Computed properties of Ti2TaSi2 (P4/mbm)

Ti2TaSi2 was modelled from Ti2WSi2 (P4/mbm) by replacing W by Ta.

The geometry is from r2SCAN (our DFT code, 500 eV cutoff) under symmetry constraints. Values from the hybrid HSE06 (our DFT code) and PBEsol (our DFT code) follow a separate relaxation.

Computing times, on virtual CPUs of a shared AMD EPYC server
Method | k-points | One run
r2SCAN (our DFT code) | 5×5×9 | 32 s on 1 CPU
PBEsol (our DFT code) | 5×5×9 | 19 s on 1 CPU
MS-PBEl (VASP) | 5×5×9 | not given
revTPSS (VASP) | 5×5×9 | not given
HSE06 (our DFT code) | 5×5×9 | 46 s on 4 CPUs
PBEsol+DMFT (w2dynamics) | 10×6×6 | not given
One run is the wall time to compute the 10-atom cell from scratch, at fixed geometry with those k-points, plus any analysis of its bands, orbitals and charges, which differs between methods. DMFT's k-points and times are for primitive cells, which can have fewer atoms, and one run covers its bands and all the iterations of its loop.

The resistivity is only the part that phonons cause in a perfect, ordered crystal, by the Boltzmann equation with harmonic phonons and no thermal expansion. In tests, half of 74 compounds measured 1.1 to 2 times r2SCAN's value, or 1.2 to 2.1 times PBEsol's, in part from their defects. A quarter measured more, carbides often several times as much, and a few about a third less than was computed. Spin-orbit coupling is left out, and can matter with Ta: in tests with Ta, W, Re, Ir and Pt, leaving it out put the resistivity 4 to 36% low. The mean over directions is the inverse of the mean conductivity, and is near a polycrystal's value. HSE06 tends to make a metal's bands too wide and its moments too large, so a GGA is often nearer to measurement.

data_Ti2TaSi2
_symmetry_space_group_name_H-M 'P4/mbm'
_symmetry_Int_Tables_number 127
_cell_length_a 6.681
_cell_length_b 6.681
_cell_length_c 3.407
_cell_angle_alpha 90
_cell_angle_beta 90
_cell_angle_gamma 90
loop_
_atom_site_label
_atom_site_fract_x
_atom_site_fract_y
_atom_site_fract_z
Si1 0.1262 0.3738 0.5
Ti1 0.3272 0.1728 0
Ta1 0 0 0.5

Property | r2SCAN | HSE06 | PBEsol
Formation energy (eV/atom) | −0.797 | −0.849 | −0.823
Volume per atom (Å³) | 15.21 | 15.09 | 14.94
Resistivity from phonons at 300 K (mean over directions), in μΩ cm | 18.3 | n/a | 15.7
Bulk modulus (GPa) | n/a | 181 | 177

It has no band gap in r2SCAN, and the states at the Fermi level are mainly Ti d and Ta d. It has none in HSE06 either. Dynamical mean-field theory (PBEsol+DMFT in w2dynamics; U = 3.7 eV and J = 0.57 eV on Ti d) describes the paramagnet at 600 K. Such results depend on U and J. The paramagnet is a Fermi liquid. It has a mass enhancement of 1.1 and no large unscreened d moment.

At 0 K, r2SCAN finds no imaginary vibration in a supercell of 160 atoms.